Relaxed structures: TiCu

In TiCu, a fraction x of the Ti atoms was replaced by W. Every composition used one cell of 8 atoms with 4 of these sites, and the atoms and the lattice relaxed.

TiWCu2 (P4mm), relaxed in PBE (VASP):
{"group": "P4mm", "cell": {"a": 3.18, "c": 5.644}, "sites": [["Cu", "1a", 0, 0, 0.8901], ["Cu", "1b", 0.5, 0.5, 0.113], ["Ti", "1b", 0.5, 0.5, 0.6308], ["W", "1a", 0, 0, 0.3662]]}
